Relaxed structures: ScSi

A uniaxial stress strained ScSi along [010]. Positive strain is tensile. The atoms and the rest of the lattice relaxed, so that the only stress is the imposed one.

ScSi (Cmcm), relaxed in GAM (VASP):
{"group": "Cmcm", "cell": {"a": 3.839, "b": 9.73, "c": 3.585}, "sites": [["Sc", "4c", 0, 0.1377, 0.75], ["Si", "4c", 0, 0.4203, 0.75]]}

ScSi (Cmcm), -1% uniaxial strain along [010], relaxed in r2SCAN (our DFT code):
{"group": "Cmcm", "cell": {"a": 4.003, "b": 9.795, "c": 3.663}, "sites": [["Sc", "4c", 0, 0.1386, 0.75], ["Si", "4c", 0, 0.419, 0.75]]}

ScSi (Cmcm), -1% uniaxial strain along [010], relaxed in PBEsol (our DFT code):
{"group": "Cmcm", "cell": {"a": 3.959, "b": 9.724, "c": 3.639}, "sites": [["Sc", "4c", 0, 0.1386, 0.75], ["Si", "4c", 0, 0.4183, 0.75]]}

ScSi (Cmcm), -1% uniaxial strain along [010], relaxed in GAM (VASP):
{"group": "Cmcm", "cell": {"a": 3.851, "b": 9.632, "c": 3.583}, "sites": [["Sc", "4c", 0, 0.1374, 0.75], ["Si", "4c", 0, 0.4198, 0.75]]}

ScSi (Cmcm), -1% uniaxial strain along [010], relaxed in HISS (our DFT code):
{"group": "Cmcm", "cell": {"a": 3.999, "b": 9.76, "c": 3.632}, "sites": [["Sc", "4c", 0, 0.1386, 0.75], ["Si", "4c", 0, 0.4189, 0.75]]}

ScSi (Cmcm), -1% uniaxial strain along [010], relaxed in HSE06 (our DFT code):
{"group": "Cmcm", "cell": {"a": 4.001, "b": 9.788, "c": 3.645}, "sites": [["Sc", "4c", 0, 0.1387, 0.75], ["Si", "4c", 0, 0.4186, 0.75]]}

ScSi (Cmcm), -1% uniaxial strain along [010], relaxed in LDA (CP2K):
{"group": "Cmcm", "cell": {"a": 3.927, "b": 9.642, "c": 3.608}, "sites": [["Sc", "4c", 0, 0.1386, 0.75], ["Si", "4c", 0, 0.4181, 0.75]]}

ScSi (Cmcm), -2% uniaxial strain along [010], relaxed in r2SCAN (our DFT code):
{"group": "Cmcm", "cell": {"a": 4.012, "b": 9.696, "c": 3.666}, "sites": [["Sc", "4c", 0, 0.1382, 0.75], ["Si", "4c", 0, 0.4188, 0.75]]}

ScSi (Cmcm), -2% uniaxial strain along [010], relaxed in PBEsol (our DFT code):
{"group": "Cmcm", "cell": {"a": 3.968, "b": 9.626, "c": 3.642}, "sites": [["Sc", "4c", 0, 0.1381, 0.75], ["Si", "4c", 0, 0.418, 0.75]]}

ScSi (Cmcm), -2% uniaxial strain along [010], relaxed in GAM (VASP):
{"group": "Cmcm", "cell": {"a": 3.862, "b": 9.535, "c": 3.582}, "sites": [["Sc", "4c", 0, 0.1371, 0.75], ["Si", "4c", 0, 0.4193, 0.75]]}

ScSi (Cmcm), -2% uniaxial strain along [010], relaxed in HISS (our DFT code):
{"group": "Cmcm", "cell": {"a": 4.009, "b": 9.661, "c": 3.634}, "sites": [["Sc", "4c", 0, 0.1382, 0.75], ["Si", "4c", 0, 0.4186, 0.75]]}

ScSi (Cmcm), -2% uniaxial strain along [010], relaxed in HSE06 (our DFT code):
{"group": "Cmcm", "cell": {"a": 4.012, "b": 9.689, "c": 3.647}, "sites": [["Sc", "4c", 0, 0.1382, 0.75], ["Si", "4c", 0, 0.4183, 0.75]]}

ScSi (Cmcm), -2% uniaxial strain along [010], relaxed in LDA (CP2K):
{"group": "Cmcm", "cell": {"a": 3.937, "b": 9.545, "c": 3.611}, "sites": [["Sc", "4c", 0, 0.1381, 0.75], ["Si", "4c", 0, 0.4178, 0.75]]}

ScSi (Cmcm), -3% uniaxial strain along [010], relaxed in r2SCAN (our DFT code):
{"group": "Cmcm", "cell": {"a": 4.023, "b": 9.597, "c": 3.668}, "sites": [["Sc", "4c", 0, 0.1377, 0.75], ["Si", "4c", 0, 0.4185, 0.75]]}

ScSi (Cmcm), -3% uniaxial strain along [010], relaxed in PBEsol (our DFT code):
{"group": "Cmcm", "cell": {"a": 3.978, "b": 9.528, "c": 3.645}, "sites": [["Sc", "4c", 0, 0.1376, 0.75], ["Si", "4c", 0, 0.4178, 0.75]]}

ScSi (Cmcm), -3% uniaxial strain along [010], relaxed in GAM (VASP):
{"group": "Cmcm", "cell": {"a": 3.874, "b": 9.437, "c": 3.581}, "sites": [["Sc", "4c", 0, 0.1367, 0.75], ["Si", "4c", 0, 0.4189, 0.75]]}

ScSi (Cmcm), -3% uniaxial strain along [010], relaxed in HISS (our DFT code):
{"group": "Cmcm", "cell": {"a": 4.018, "b": 9.563, "c": 3.636}, "sites": [["Sc", "4c", 0, 0.1377, 0.75], ["Si", "4c", 0, 0.4184, 0.75]]}

ScSi (Cmcm), -3% uniaxial strain along [010], relaxed in HSE06 (our DFT code):
{"group": "Cmcm", "cell": {"a": 4.022, "b": 9.59, "c": 3.649}, "sites": [["Sc", "4c", 0, 0.1378, 0.75], ["Si", "4c", 0, 0.418, 0.75]]}

ScSi (Cmcm), -3% uniaxial strain along [010], relaxed in LDA (CP2K):
{"group": "Cmcm", "cell": {"a": 3.947, "b": 9.448, "c": 3.613}, "sites": [["Sc", "4c", 0, 0.1376, 0.75], ["Si", "4c", 0, 0.4176, 0.75]]}

ScSi (Cmcm), -3% uniaxial strain along [010], other dimensions held, relaxed in r2SCAN (our DFT code):
{"group": "Cmcm", "cell": {"a": 3.995, "b": 9.597, "c": 3.66}, "sites": [["Sc", "4c", 0, 0.138, 0.75], ["Si", "4c", 0, 0.4186, 0.75]]}

ScSi (Cmcm), -3% uniaxial strain along [010], other dimensions held, relaxed in PBEsol (our DFT code):
{"group": "Cmcm", "cell": {"a": 3.95, "b": 9.528, "c": 3.636}, "sites": [["Sc", "4c", 0, 0.1379, 0.75], ["Si", "4c", 0, 0.4178, 0.75]]}

ScSi (Cmcm), -3% uniaxial strain along [010], other dimensions held, relaxed in GAM (VASP):
{"group": "Cmcm", "cell": {"a": 3.839, "b": 9.437, "c": 3.585}, "sites": [["Sc", "4c", 0, 0.1372, 0.75], ["Si", "4c", 0, 0.4192, 0.75]]}

ScSi (Cmcm), -3% uniaxial strain along [010], other dimensions held, relaxed in HISS (our DFT code):
{"group": "Cmcm", "cell": {"a": 3.988, "b": 9.563, "c": 3.631}, "sites": [["Sc", "4c", 0, 0.138, 0.75], ["Si", "4c", 0, 0.4185, 0.75]]}

ScSi (Cmcm), -3% uniaxial strain along [010], other dimensions held, relaxed in HSE06 (our DFT code):
{"group": "Cmcm", "cell": {"a": 3.989, "b": 9.59, "c": 3.645}, "sites": [["Sc", "4c", 0, 0.1381, 0.75], ["Si", "4c", 0, 0.4182, 0.75]]}

ScSi (Cmcm), -3% uniaxial strain along [010], other dimensions held, relaxed in LDA (CP2K):
{"group": "Cmcm", "cell": {"a": 3.918, "b": 9.448, "c": 3.606}, "sites": [["Sc", "4c", 0, 0.1379, 0.75], ["Si", "4c", 0, 0.4177, 0.75]]}
